Relaxed structures: MoIr2Co

In MoIr2Co, one Ir atom in 16 (site 2 of 3) was replaced by Fe or Pt. All runs used one cell of 32 atoms, in which the atoms and the lattice relaxed.

MoIr2Co (Amm2), spin-polarized, relaxed in r2SCAN+rVV10:
{"group": "Amm2", "cell": {"a": 4.293, "b": 5.416, "c": 9.324}, "sites": [["Co", "4d", 0, 0.2499, 0.2508], ["Ir", "2a", 0, 0, 0.5017], ["Ir", "2b", 0.5, 0, 0.1655], ["Ir", "4e", 0.5, 0.2497, 0.9096], ["Mo", "2a", 0, 0, 0.9987], ["Mo", "2b", 0.5, 0, 0.669]]}

MoIr2Co (Amm2), spin-polarized, relaxed in HSE03 (doubtful):
{"group": "Amm2", "cell": {"a": 4.328, "b": 5.418, "c": 9.368}, "sites": [["Co", "4d", 0, 0.2475, 0.2525], ["Ir", "2a", 0, 0, 0.5059], ["Ir", "2b", 0.5, 0, 0.1626], ["Ir", "4e", 0.5, 0.2472, 0.909], ["Mo", "2a", 0, 0, 0.9986], ["Mo", "2b", 0.5, 0, 0.6658]]}

Fe substituting for Ir (site 2 of 3) in MoIr2Co (Amm2), 1 in 16, spin-polarized, relaxed in r2SCAN:
{"group": "Cmm2", "cell": {"a": 8.6, "b": 10.836, "c": 9.322}, "sites": [["Co", "8f", 0.2497, 0.124, 0.7507], ["Co", "8f", 0.2499, 0.375, 0.2496], ["Fe", "2b", 0, 0.5, 0.8352], ["Ir", "2a", 0, 0, 0.8336], ["Ir", "4c", 0.25, 0.25, 0.9978], ["Ir", "4d", 0.2486, 0.5, 0.5], ["Ir", "4e", 0, 0.1249, 0.5895], ["Ir", "4e", 0, 0.125, 0.0895], ["Ir", "4e", 0, 0.2503, 0.3345], ["Ir", "4e", 0, 0.3749, 0.0887], ["Ir", "4e", 0, 0.3762, 0.5922], ["Mo", "2a", 0, 0, 0.3309], ["Mo", "2b", 0, 0.5, 0.3303], ["Mo", "4c", 0.25, 0.25, 0.5021], ["Mo", "4d", 0.248, 0.5, 0.9979], ["Mo", "4e", 0, 0.2527, 0.8307]]}

Fe substituting for Ir (site 2 of 3) in MoIr2Co (Amm2), 1 in 16, spin-polarized, relaxed in PBEsol:
{"group": "Cmm2", "cell": {"a": 8.495, "b": 10.774, "c": 9.243}, "sites": [["Co", "8f", 0.2487, 0.3767, 0.7527], ["Co", "8f", 0.2498, 0.3753, 0.2515], ["Fe", "2b", 0, 0.5, 0.832], ["Ir", "2a", 0, 0, 0.831], ["Ir", "4c", 0.25, 0.25, 0.0002], ["Ir", "4d", 0.2492, 0.5, 0.5014], ["Ir", "4e", 0, 0.1249, 0.0889], ["Ir", "4e", 0, 0.1251, 0.5896], ["Ir", "4e", 0, 0.2504, 0.3315], ["Ir", "4e", 0, 0.3756, 0.0873], ["Ir", "4e", 0, 0.377, 0.5935], ["Mo", "2a", 0, 0, 0.3301], ["Mo", "2b", 0, 0.5, 0.3301], ["Mo", "4c", 0.25, 0.25, 0.5005], ["Mo", "4d", 0.2467, 0.5, 0.9952], ["Mo", "4e", 0, 0.2534, 0.8304]]}

Fe substituting for Ir (site 2 of 3) in MoIr2Co (Amm2), 1 in 16, spin-polarized, relaxed in r2SCAN+rVV10:
{"group": "Cmm2", "cell": {"a": 8.575, "b": 10.806, "c": 9.293}, "sites": [["Co", "8f", 0.2498, 0.124, 0.7508], ["Co", "8f", 0.2499, 0.375, 0.2497], ["Fe", "2b", 0, 0.5, 0.835], ["Ir", "2a", 0, 0, 0.8335], ["Ir", "4c", 0.25, 0.25, 0.9981], ["Ir", "4d", 0.2487, 0.5, 0.5003], ["Ir", "4e", 0, 0.1249, 0.5894], ["Ir", "4e", 0, 0.125, 0.0894], ["Ir", "4e", 0, 0.2503, 0.3343], ["Ir", "4e", 0, 0.3749, 0.0886], ["Ir", "4e", 0, 0.3763, 0.5922], ["Mo", "2a", 0, 0, 0.3308], ["Mo", "2b", 0, 0.5, 0.3303], ["Mo", "4c", 0.25, 0.25, 0.502], ["Mo", "4d", 0.2477, 0.5, 0.9977], ["Mo", "4e", 0, 0.2527, 0.8307]]}

Fe substituting for Ir (site 2 of 3) in MoIr2Co (Amm2), 1 in 16, spin-polarized, relaxed in HSE03 (doubtful):
{"group": "Cmm2", "cell": {"a": 8.662, "b": 10.798, "c": 9.364}, "sites": [["Co", "8f", 0.2476, 0.1217, 0.7473], ["Co", "8f", 0.2499, 0.3736, 0.2475], ["Fe", "2b", 0, 0.5, 0.8405], ["Ir", "2a", 0, 0, 0.8369], ["Ir", "4c", 0.25, 0.25, 0.9935], ["Ir", "4d", 0.2479, 0.5, 0.4944], ["Ir", "4e", 0, 0.1243, 0.0904], ["Ir", "4e", 0, 0.126, 0.5901], ["Ir", "4e", 0, 0.2502, 0.338], ["Ir", "4e", 0, 0.3745, 0.5927], ["Ir", "4e", 0, 0.3748, 0.0913], ["Mo", "2a", 0, 0, 0.3343], ["Mo", "2b", 0, 0.5, 0.3329], ["Mo", "4c", 0.25, 0.25, 0.5018], ["Mo", "4d", 0.2497, 0.5, 0.0005], ["Mo", "4e", 0, 0.2517, 0.8338]]}

Pt substituting for Ir (site 2 of 3) in MoIr2Co (Amm2), 1 in 16, spin-polarized, relaxed in r2SCAN:
{"group": "Cmm2", "cell": {"a": 8.626, "b": 10.876, "c": 9.348}, "sites": [["Co", "8f", 0.2491, 0.1247, 0.7487], ["Co", "8f", 0.2498, 0.1253, 0.249], ["Ir", "2a", 0, 0, 0.835], ["Ir", "4c", 0.25, 0.25, 0.9971], ["Ir", "4d", 0.2494, 0.5, 0.4974], ["Ir", "4e", 0, 0.1249, 0.0906], ["Ir", "4e", 0, 0.1251, 0.5901], ["Ir", "4e", 0, 0.2502, 0.3349], ["Ir", "4e", 0, 0.374, 0.5899], ["Ir", "4e", 0, 0.3748, 0.0908], ["Mo", "2a", 0, 0, 0.3315], ["Mo", "2b", 0, 0.5, 0.3305], ["Mo", "4c", 0.25, 0.25, 0.5013], ["Mo", "4d", 0.2476, 0, 0.0045], ["Mo", "4e", 0, 0.2482, 0.8303], ["Pt", "2b", 0, 0.5, 0.8349]]}

Pt substituting for Ir (site 2 of 3) in MoIr2Co (Amm2), 1 in 16, spin-polarized, relaxed in PBEsol:
{"group": "Cmm2", "cell": {"a": 8.522, "b": 10.826, "c": 9.273}, "sites": [["Co", "8f", 0.248, 0.1263, 0.7511], ["Co", "8f", 0.2498, 0.1242, 0.2512], ["Ir", "2a", 0, 0, 0.832], ["Ir", "4c", 0.25, 0.25, 0.0001], ["Ir", "4d", 0.2494, 0.5, 0.5008], ["Ir", "4e", 0, 0.1243, 0.5887], ["Ir", "4e", 0, 0.1255, 0.0894], ["Ir", "4e", 0, 0.2503, 0.332], ["Ir", "4e", 0, 0.3742, 0.0898], ["Ir", "4e", 0, 0.3747, 0.5885], ["Mo", "2a", 0, 0, 0.3303], ["Mo", "2b", 0, 0.5, 0.3296], ["Mo", "4c", 0.25, 0.25, 0.5003], ["Mo", "4d", 0.2481, 0, 0.0025], ["Mo", "4e", 0, 0.2487, 0.8292], ["Pt", "2b", 0, 0.5, 0.8326]]}

Pt substituting for Ir (site 2 of 3) in MoIr2Co (Amm2), 1 in 16, spin-polarized, relaxed in r2SCAN+rVV10:
{"group": "Cmm2", "cell": {"a": 8.602, "b": 10.845, "c": 9.319}, "sites": [["Co", "8f", 0.2491, 0.1247, 0.7489], ["Co", "8f", 0.2499, 0.1253, 0.2491], ["Ir", "2a", 0, 0, 0.8348], ["Ir", "4c", 0.25, 0.25, 0.9974], ["Ir", "4d", 0.2494, 0.5, 0.4977], ["Ir", "4e", 0, 0.125, 0.59], ["Ir", "4e", 0, 0.125, 0.0904], ["Ir", "4e", 0, 0.2503, 0.3347], ["Ir", "4e", 0, 0.3742, 0.5898], ["Ir", "4e", 0, 0.3747, 0.0907], ["Mo", "2a", 0, 0, 0.3314], ["Mo", "2b", 0, 0.5, 0.3305], ["Mo", "4c", 0.25, 0.25, 0.5013], ["Mo", "4d", 0.2476, 0, 0.0044], ["Mo", "4e", 0, 0.2482, 0.8303], ["Pt", "2b", 0, 0.5, 0.8347]]}

Pt substituting for Ir (site 2 of 3) in MoIr2Co (Amm2), 1 in 16, spin-polarized, relaxed in HSE06 (doubtful):
{"group": "Cmm2", "cell": {"a": 8.663, "b": 10.851, "c": 9.358}, "sites": [["Co", "8f", 0.2498, 0.1267, 0.2474], ["Co", "8f", 0.2499, 0.1236, 0.7471], ["Ir", "2a", 0, 0, 0.8377], ["Ir", "4c", 0.25, 0.25, 0.9921], ["Ir", "4d", 0.2493, 0.5, 0.4937], ["Ir", "4e", 0, 0.1234, 0.0914], ["Ir", "4e", 0, 0.1263, 0.591], ["Ir", "4e", 0, 0.2501, 0.3376], ["Ir", "4e", 0, 0.3726, 0.5906], ["Ir", "4e", 0, 0.3764, 0.0915], ["Mo", "2a", 0, 0, 0.3352], ["Mo", "2b", 0, 0.5, 0.3339], ["Mo", "4c", 0.25, 0.25, 0.5013], ["Mo", "4d", 0.2469, 0, 0.0046], ["Mo", "4e", 0, 0.2476, 0.8337], ["Pt", "2b", 0, 0.5, 0.8374]]}

Pt substituting for Ir (site 2 of 3) in MoIr2Co (Amm2), 1 in 16, spin-polarized, relaxed in HSE03 (doubtful):
{"group": "Cmm2", "cell": {"a": 8.67, "b": 10.854, "c": 9.364}, "sites": [["Co", "8f", 0.2498, 0.1266, 0.2475], ["Co", "8f", 0.2499, 0.1236, 0.7472], ["Ir", "2a", 0, 0, 0.8376], ["Ir", "4c", 0.25, 0.25, 0.9925], ["Ir", "4d", 0.2493, 0.5, 0.4938], ["Ir", "4e", 0, 0.1234, 0.0913], ["Ir", "4e", 0, 0.1263, 0.5909], ["Ir", "4e", 0, 0.2501, 0.3375], ["Ir", "4e", 0, 0.3726, 0.5905], ["Ir", "4e", 0, 0.3764, 0.0914], ["Mo", "2a", 0, 0, 0.3351], ["Mo", "2b", 0, 0.5, 0.3338], ["Mo", "4c", 0.25, 0.25, 0.5012], ["Mo", "4d", 0.2469, 0, 0.0045], ["Mo", "4e", 0, 0.2476, 0.8336], ["Pt", "2b", 0, 0.5, 0.8372]]}
